Crystal record: Ti2MoN3 (Immm)

The starting structure is that of TiN (Fm-3m), with 1/3 of the Ti replaced by Mo in one ordered arrangement.

How was it computed?
The DFT code relaxed the cell in PBE, with the DFT code's soft PAW datasets, plane waves to 420 eV, Gaussian smearing of 0.1 eV. A copy was also relaxed with the machine-learned potential PET-OMat-S.

Computing times, on virtual CPUs of a shared Intel Xeon (Granite Rapids) server
Method | k-points | One run
PBE | 13×13×13 | 2.5 min on 1 CPU
r2SCAN | 13×13×13 | 2.2 min on 1 CPU
PET-OMat-S | n/a | under 1 s on 1 CPU
One run is the wall time to compute the 6-atom cell from scratch, at fixed geometry with those k-points, plus any analysis of its bands, orbitals and charges, which differs between methods.

A machine-learned potential finds that this structure, once disturbed, distorts and gains at least 24 meV per atom. The density of states is a broadened average over interpolated bands, and can be 20% or more from the value at the Fermi level itself.

Where are the atoms?
data_Ti2MoN3
_symmetry_space_group_name_H-M 'Immm'
_symmetry_Int_Tables_number 71
_cell_length_a 2.99
_cell_length_b 4.271
_cell_length_c 9.16
_cell_angle_alpha 90
_cell_angle_beta 90
_cell_angle_gamma 90
loop_
_atom_site_label
_atom_site_fract_x
_atom_site_fract_y
_atom_site_fract_z
N1 0 0.5 0
N2 0.5 0 0.1757
Ti1 0 0 0.3413
Mo1 0 0 0

What does the calculation predict?
Method | Formation energy (eV/atom) | Volume per atom (Å³) | Bulk modulus (GPa) | Density of states at E_F (states/eV per atom)
PBE | −1.199 | 9.75 | n/a | 0.47
PET-OMat-S | −1.262 | 9.76 | 278 | n/a

It has no band gap in PBE, and the states at the Fermi level are mainly Ti d and Mo d.

What is known of its stability?
At 0 K, PET-OMat-S finds it unstable, with imaginary vibration at the zone centre (down to 170i cm⁻¹).